Relaxed structures: Li2CaZrAs4

The amount of Mg in Li2CaZrAs4 was varied, by putting it in place of one Li atom in cells of 32 and 16 atoms. In each cell the atoms and the lattice relaxed.

Li2CaZrAs4 (P4mm), relaxed in PBEsol (GPAW):
{"group": "P4mm", "cell": {"a": 3.772, "c": 10.489}, "sites": [["As", "1a", 0, 0, 0.6554], ["As", "1b", 0.5, 0.5, 0.318], ["As", "2c", 0, 0.5, 0.0203], ["Ca", "1b", 0.5, 0.5, 0.7803], ["Li", "2c", 0, 0.5, 0.4922], ["Zr", "1a", 0, 0, 0.2213]]}

Mg substituting for Li in Li2CaZrAs4 (P4mm), 12.5% Mg, relaxed in r2SCAN (VASP):
32
Lattice="-5.3757 5.3757 0 -5.4525 -5.4525 0 5.4141 0.0384 10.5262" pbc="T T T"
Ca -5.428 -2.75 2.328
Ca -8.126 -0.053 2.328
Ca -2.705 -0.021 2.324
Ca -5.397 2.671 2.324
As -2.728 -2.728 3.649
As 0.001 0.001 3.649
As -5.437 -0.061 3.657
As -2.665 2.711 3.657
Li -1.456 -4.08 5.338
Li -4.08 -1.456 5.338
Li -1.363 -1.363 5.303
Li 1.353 -1.27 5.338
Mg -4.051 1.325 5.268
Li -1.27 1.353 5.338
Li 1.363 1.363 5.317
Li -1.325 4.051 5.31
As -0.021 -2.705 7.141
As -2.705 -0.021 7.141
As 2.705 0.022 7.156
As 0.022 2.705 7.156
Zr -2.742 -2.742 8.22
Zr -5.426 -0.05 8.231
Zr 0.015 0.015 8.22
Zr -2.676 2.699 8.231
As -1.383 -4.068 10.324
As -4.068 -1.383 10.324
As -1.363 -1.363 10.307
As 1.342 -1.344 10.324
As -4.051 1.325 10.313
As -1.344 1.342 10.324
As 1.363 1.363 10.321
As -1.325 4.051 10.324

Mg substituting for Li in Li2CaZrAs4 (P4mm), 12.5% Mg, relaxed in PBEsol (GPAW):
32
Lattice="-5.3287 5.3287 0 -5.424 -5.424 0 5.3764 0.0477 10.4254" pbc="T T T"
Ca -5.394 -2.742 2.289
Ca -8.071 -0.065 2.289
Ca -2.688 -0.024 2.29
Ca -5.353 2.641 2.29
As -2.712 -2.712 3.577
As -5.403 -0.075 3.583
As 0 0 3.577
As -2.637 2.691 3.583
Mg -4.02 1.308 5.22
Li -1.455 -4.056 5.304
Li -4.056 -1.455 5.304
Li -1.356 -1.356 5.257
Li 1.344 -1.257 5.304
Li -1.257 1.344 5.304
Li 1.356 1.356 5.269
Li -1.308 4.02 5.283
As -0.029 -2.683 7.116
As -2.683 -0.029 7.116
As 2.686 0.026 7.128
As 0.026 2.686 7.128
Zr -2.725 -2.725 8.13
Zr -5.386 -0.058 8.14
Zr 0.013 0.013 8.13
Zr -2.654 2.674 8.14
As -1.38 -4.043 10.226
As -4.043 -1.38 10.226
As -1.356 -1.356 10.205
As 1.33 -1.332 10.226
As -4.02 1.308 10.209
As -1.332 1.33 10.226
As 1.356 1.356 10.219
As -1.308 4.02 10.22

Mg substituting for Li in Li2CaZrAs4 (P4mm), 25% Mg, relaxed in r2SCAN (VASP):
16
Lattice="5.4614 0.0237 0 -0.0237 -5.4614 0 2.7189 -2.7189 -10.4438" pbc="T T T"
Ca 2.707 -5.449 -8.095
Ca 5.45 -2.708 -8.095
As 5.418 -5.458 -6.821
As 2.739 -2.699 -6.821
Li 4.078 -4.078 -5.182
Mg 6.809 -4.066 -5.23
Li 1.359 -1.359 -5.182
Li 4.09 -1.348 -5.185
As 2.704 -5.447 -3.352
As 5.452 -2.71 -3.352
Zr 5.441 -5.435 -2.278
Zr 2.716 -2.722 -2.278
As 1.348 -4.09 -0.195
As 4.078 -4.078 -0.195
As 1.359 -1.359 -0.195
As 4.09 -1.348 -0.205

Mg substituting for Li in Li2CaZrAs4 (P4mm), 25% Mg, relaxed in PBEsol (GPAW):
16
Lattice="5.417 0.0422 0 -0.0422 -5.417 0 2.6874 -2.6874 -10.3482" pbc="T T T"
Ca 2.663 -5.393 -8.046
Ca 5.399 -2.67 -8.046
As 5.352 -5.398 -6.805
As 2.711 -2.664 -6.805
Mg 6.74 -4.01 -5.178
Li 4.031 -4.031 -5.106
Li 1.344 -1.344 -5.106
Li 4.052 -1.323 -5.129
As 2.668 -5.397 -3.279
As 5.394 -2.665 -3.279
Zr 5.377 -5.372 -2.266
Zr 2.685 -2.69 -2.266
As 1.323 -4.052 -0.194
As 4.031 -4.031 -0.189
As 1.344 -1.344 -0.189
As 4.052 -1.323 -0.206
